Computed properties of Ni3Cu5In4 (P-3m1)

The starting structure is that of Cu2In (P6_3/mmc), with 3/8 of the Cu replaced by Ni in one ordered arrangement.

Method
r2SCAN: meta-GGA DFT (our DFT code), gave the structure
HSE06: hybrid DFT (our DFT code), at the r2SCAN geometry
PBEsol: plane-wave DFT (our DFT code), relaxed for itself
PET-OMat-S: machine-learned potential, relaxed for itself

Computing times, on virtual CPUs of a shared AMD EPYC server
Method | k-points | One run
r2SCAN (our DFT code) | 8×8×3 | 51 s on 1 CPU
r2SCAN (VASP) | 8×8×3 | not given
PBEsol (our DFT code) | 8×8×3 | 34 s on 1 CPU
r2SCAN+rVV10 (our DFT code) | 8×8×3 | 41 s on 1 CPU
HSE06 (our DFT code) | 8×8×3 | 92 s on 8 CPUs
PET-OMat-S | n/a | under 1 s on 1 CPU
One run is the wall time to compute the 12-atom cell from scratch, at fixed geometry with those k-points, plus any analysis of its bands, orbitals and charges, which differs between methods.

The properties listed below are for a state with no moment on Ni. HSE06 tends to make a metal's bands too wide and its moments too large, so a GGA is often nearer to measurement. The density of states is a broadened average over interpolated bands, and can be 20% or more from the value at the Fermi level itself.

Structure
Trigonal, P-3m1 (No. 164), with a = 4.305 Å, c = 10.620 Å
Ni 1b (0, 0, 1/2), 2d (2/3, 1/3, 0.3395)
Cu 2c (0, 0, 0.2541), 1a (0, 0, 0), 2d (1/3, 2/3, 0.1677)
In 2d (2/3, 1/3, 0.0985), 2d (1/3, 2/3, 0.4096)

Stability
At 0 K, PET-OMat-S finds a vibration that is very soft or unstable.

Properties
Property | Method and value
Formation energy (eV/atom) | r2SCAN gives −0.003, PBEsol gives −0.009, PET-OMat-S gives 0.002
Volume per atom (Å³) | r2SCAN gives 14.20, PBEsol gives 14.01, PET-OMat-S gives 14.63
Bulk modulus (GPa) | PET-OMat-S gives 115
Density of states within 0.4 eV of E_F (states/eV per atom) | r2SCAN gives 0.41, HSE06 gives 0.30, PBEsol gives 0.42
Highest phonon at Γ (cm⁻¹) | PBEsol gives 216, PET-OMat-S gives 201

It has no band gap in r2SCAN. It has none in HSE06 either.